Relaxed structures: La2Y2PSbBi2

In La2Y2PSbBi2, a fraction x of the Y atoms was replaced by Lu. Every composition used one cell of 8 atoms with 2 of these sites, and the atoms and the lattice relaxed.

La2Y2PSbBi2 (P2/m), relaxed in BEEF-vdW (VASP):
{"group": "P2/m", "cell": {"a": 7.78, "b": 4.446, "c": 7.823, "beta": 109.65}, "sites": [["Bi", "1a", 0, 0, 0], ["Bi", "1e", 0.5, 0.5, 0], ["La", "2n", 0.2678, 0.5, 0.2713], ["P", "1g", 0.5, 0, 0.5], ["Sb", "1f", 0, 0.5, 0.5], ["Y", "2m", 0.2558, 0, 0.7354]]}

La2Y2PSbBi2 (P2/m), relaxed in r2SCAN+SOC (our DFT code):
{"group": "P2/m", "cell": {"a": 7.745, "b": 4.431, "c": 7.776, "beta": 109.71}, "sites": [["Bi", "1a", 0, 0, 0], ["Bi", "1e", 0.5, 0.5, 0], ["La", "2n", 0.2668, 0.5, 0.2695], ["P", "1g", 0.5, 0, 0.5], ["Sb", "1f", 0, 0.5, 0.5], ["Y", "2m", 0.2553, 0, 0.7372]]}

La2Y2PSbBi2 (P2/m), relaxed in rev-vdW-DF2 (CP2K):
{"group": "P2/m", "cell": {"a": 7.739, "b": 4.422, "c": 7.782, "beta": 109.62}, "sites": [["Bi", "1a", 0, 0, 0], ["Bi", "1e", 0.5, 0.5, 0], ["La", "2n", 0.2678, 0.5, 0.2709], ["P", "1g", 0.5, 0, 0.5], ["Sb", "1f", 0, 0.5, 0.5], ["Y", "2m", 0.2563, 0, 0.7357]]}

La2YLuPSbBi2 (Pm), relaxed in PBEsol (our DFT code):
{"group": "Pm", "cell": {"a": 7.602, "b": 4.348, "c": 7.649, "beta": 109.66}, "sites": [["Bi", "1a", 0.0025, 0, 0.9977], ["Bi", "1b", 0.4953, 0.5, 0.9967], ["La", "1b", 0.2667, 0.5, 0.2713], ["La", "1b", 0.732, 0.5, 0.7306], ["Lu", "1a", 0.2576, 0, 0.7335], ["P", "1a", 0.497, 0, 0.5031], ["Sb", "1b", 0.0034, 0.5, 0.5045], ["Y", "1a", 0.7455, 0, 0.2625]]}

La2YLuPSbBi2 (Pm), relaxed in BEEF-vdW (VASP):
{"group": "Pm", "cell": {"a": 7.756, "b": 4.433, "c": 7.805, "beta": 109.74}, "sites": [["Bi", "1a", 0.002, 0, 0.9987], ["Bi", "1b", 0.4955, 0.5, 0.9974], ["La", "1b", 0.2677, 0.5, 0.2734], ["La", "1b", 0.7315, 0.5, 0.7303], ["Lu", "1a", 0.2585, 0, 0.7315], ["P", "1a", 0.4971, 0, 0.5032], ["Sb", "1b", 0.0018, 0.5, 0.5033], ["Y", "1a", 0.7459, 0, 0.2621]]}

La2YLuPSbBi2 (Pm), relaxed in r2SCAN+SOC (our DFT code):
{"group": "Pm", "cell": {"a": 7.711, "b": 4.409, "c": 7.743, "beta": 109.79}, "sites": [["Bi", "1a", 0.0024, 0, 0.9977], ["Bi", "1b", 0.4953, 0.5, 0.9965], ["La", "1b", 0.2662, 0.5, 0.2703], ["La", "1b", 0.7325, 0.5, 0.7315], ["Lu", "1a", 0.2574, 0, 0.7343], ["P", "1a", 0.4962, 0, 0.5037], ["Sb", "1b", 0.0037, 0.5, 0.5047], ["Y", "1a", 0.7464, 0, 0.2612]]}

La2YLuPSbBi2 (Pm), relaxed in HSE06 (our DFT code):
{"group": "Pm", "cell": {"a": 7.714, "b": 4.403, "c": 7.737, "beta": 109.79}, "sites": [["Bi", "1a", 0.0019, 0, 0.9983], ["Bi", "1b", 0.4965, 0.5, 0.9976], ["La", "1b", 0.2663, 0.5, 0.2703], ["La", "1b", 0.7326, 0.5, 0.7314], ["Lu", "1a", 0.2563, 0, 0.7364], ["P", "1a", 0.4973, 0, 0.5027], ["Sb", "1b", 0.0025, 0.5, 0.5034], ["Y", "1a", 0.7467, 0, 0.2599]]}

La2YLuPSbBi2 (Pm), relaxed in rev-vdW-DF2 (CP2K):
{"group": "Pm", "cell": {"a": 7.707, "b": 4.403, "c": 7.757, "beta": 109.72}, "sites": [["Bi", "1a", 0.0022, 0, 0.997], ["Bi", "1b", 0.4959, 0.5, 0.9971], ["La", "1b", 0.2667, 0.5, 0.2715], ["La", "1b", 0.7309, 0.5, 0.7292], ["Lu", "1a", 0.2585, 0, 0.735], ["P", "1a", 0.4966, 0, 0.5027], ["Sb", "1b", 0.0037, 0.5, 0.5047], ["Y", "1a", 0.7455, 0, 0.2629]]}

La2Lu2PSbBi2 (P2/m), relaxed in PBEsol (our DFT code):
{"group": "P2/m", "cell": {"a": 7.572, "b": 4.33, "c": 7.622, "beta": 109.71}, "sites": [["Bi", "1a", 0, 0, 0], ["Bi", "1e", 0.5, 0.5, 0], ["La", "2n", 0.2673, 0.5, 0.2703], ["Lu", "2m", 0.2563, 0, 0.7348], ["P", "1g", 0.5, 0, 0.5], ["Sb", "1f", 0, 0.5, 0.5]]}

La2Lu2PSbBi2 (P2/m), relaxed in r2SCAN+SOC (our DFT code):
{"group": "P2/m", "cell": {"a": 7.677, "b": 4.386, "c": 7.712, "beta": 109.84}, "sites": [["Bi", "1a", 0, 0, 0], ["Bi", "1e", 0.5, 0.5, 0], ["La", "2n", 0.2669, 0.5, 0.2694], ["Lu", "2m", 0.2555, 0, 0.7361], ["P", "1g", 0.5, 0, 0.5], ["Sb", "1f", 0, 0.5, 0.5]]}

La2Lu2PSbBi2 (P2/m), relaxed in HSE06 (our DFT code):
{"group": "P2/m", "cell": {"a": 7.692, "b": 4.387, "c": 7.715, "beta": 109.84}, "sites": [["Bi", "1a", 0, 0, 0], ["Bi", "1e", 0.5, 0.5, 0], ["La", "2n", 0.2669, 0.5, 0.2695], ["Lu", "2m", 0.2546, 0, 0.7381], ["P", "1g", 0.5, 0, 0.5], ["Sb", "1f", 0, 0.5, 0.5]]}

La2Lu2PSbBi2 (P2/m), relaxed in rev-vdW-DF2 (CP2K):
{"group": "P2/m", "cell": {"a": 7.671, "b": 4.384, "c": 7.736, "beta": 109.74}, "sites": [["Bi", "1a", 0, 0, 0], ["Bi", "1e", 0.5, 0.5, 0], ["La", "2n", 0.268, 0.5, 0.2712], ["Lu", "2m", 0.2567, 0, 0.7353], ["P", "1g", 0.5, 0, 0.5], ["Sb", "1f", 0, 0.5, 0.5]]}
